Relaxed structures: Ba2TiSnO6

In Ba2TiSnO6, every O atom was replaced by S or Se. Each began in the structure of Ba2TiSnO6, and the atoms and the lattice relaxed within its symmetry.

Ba2TiSnO6 (Fm-3m), relaxed in TPSS (VASP):
{"group": "Fm-3m", "cell": {"a": 8.159}, "sites": [["Ba", "8c", 0.25, 0.25, 0.25], ["O", "24e", 0, 0, 0.2437], ["Sn", "4b", 0, 0, 0.5], ["Ti", "4a", 0, 0, 0]]}

Ba2TiSnS6 (Fm-3m), unstable to distortion according to a learned potential, relaxed in mBEEF (VASP):
{"group": "Fm-3m", "cell": {"a": 9.872}, "sites": [["Ba", "8c", 0.25, 0.25, 0.25], ["S", "24e", 0, 0, 0.2454], ["Sn", "4b", 0, 0, 0.5], ["Ti", "4a", 0, 0, 0]]}

Ba2TiSnS6 (Fm-3m), unstable to distortion according to a learned potential, relaxed in HSE06 (our DFT code):
{"group": "Fm-3m", "cell": {"a": 9.806}, "sites": [["Ba", "8c", 0.25, 0.25, 0.25], ["S", "24e", 0, 0, 0.245], ["Sn", "4b", 0, 0, 0.5], ["Ti", "4a", 0, 0, 0]]}

Ba2TiSnSe6 (Fm-3m), unstable to distortion according to a learned potential, relaxed in LDA (GPAW):
{"group": "Fm-3m", "cell": {"a": 10.197}, "sites": [["Ba", "8c", 0.25, 0.25, 0.25], ["Se", "24e", 0, 0, 0.2433], ["Sn", "4b", 0, 0, 0.5], ["Ti", "4a", 0, 0, 0]]}

Ba2TiSnSe6 (Fm-3m), unstable to distortion according to a learned potential, relaxed in mBEEF (VASP):
{"group": "Fm-3m", "cell": {"a": 10.409}, "sites": [["Ba", "8c", 0.25, 0.25, 0.25], ["Se", "24e", 0, 0, 0.244], ["Sn", "4b", 0, 0, 0.5], ["Ti", "4a", 0, 0, 0]]}

Ba2TiSnSe6 (Fm-3m), unstable to distortion according to a learned potential, relaxed in TPSS (VASP):
{"group": "Fm-3m", "cell": {"a": 10.406}, "sites": [["Ba", "8c", 0.25, 0.25, 0.25], ["Se", "24e", 0, 0, 0.2435], ["Sn", "4b", 0, 0, 0.5], ["Ti", "4a", 0, 0, 0]]}

Ba2TiSnSe6 (Fm-3m), unstable to distortion according to a learned potential, relaxed in HSE06 (our DFT code):
{"group": "Fm-3m", "cell": {"a": 10.335}, "sites": [["Ba", "8c", 0.25, 0.25, 0.25], ["Se", "24e", 0, 0, 0.2442], ["Sn", "4b", 0, 0, 0.5], ["Ti", "4a", 0, 0, 0]]}
